Relaxed structures: Hg2SeTe

In Hg2SeTe, one Hg atom in 14 (next to 1 Se and 3 Te) was replaced by Al or Ga. All runs used one cell of 28 atoms, in which the atoms and the lattice relaxed.

Al substituting for Hg (next to 1 Se and 3 Te) in Hg2SeTe (R3m), 1 in 14, relaxed in PBEsol (VASP):
{"group": "R3", "cell": {"a": 11.82, "c": 21.891}, "sites": [["Al", "3a", 0, 0, 0.7439], ["Hg", "3a", 0, 0, 0.2537], ["Hg", "9b", 0.0472, 0.2331, 0.9215], ["Hg", "9b", 0.0533, 0.239, 0.4098], ["Hg", "9b", 0.1398, 0.7131, 0.7456], ["Hg", "9b", 0.1432, 0.7176, 0.2569], ["Se", "3a", 0, 0, 0.6331], ["Se", "9b", 0.0426, 0.2365, 0.2891], ["Se", "9b", 0.142, 0.7153, 0.6243], ["Te", "3a", 0, 0, 0.1252], ["Te", "9b", 0.0438, 0.2251, 0.7898], ["Te", "9b", 0.1481, 0.7191, 0.1278]]}

Ga substituting for Hg (next to 1 Se and 3 Te) in Hg2SeTe (R3m), 1 in 14, relaxed in PBEsol (VASP):
{"group": "R3", "cell": {"a": 11.816, "c": 21.895}, "sites": [["Ga", "3a", 0, 0, 0.2551], ["Hg", "3a", 0, 0, 0.7463], ["Hg", "9b", 0.0472, 0.8069, 0.9212], ["Hg", "9b", 0.05, 0.8104, 0.41], ["Hg", "9b", 0.1468, 0.4329, 0.7451], ["Hg", "9b", 0.1482, 0.4274, 0.2569], ["Se", "3a", 0, 0, 0.3674], ["Se", "9b", 0.0485, 0.8087, 0.0425], ["Se", "9b", 0.14, 0.4296, 0.3776], ["Te", "3a", 0, 0, 0.8749], ["Te", "9b", 0.0531, 0.815, 0.539], ["Te", "9b", 0.1513, 0.4409, 0.8765]]}
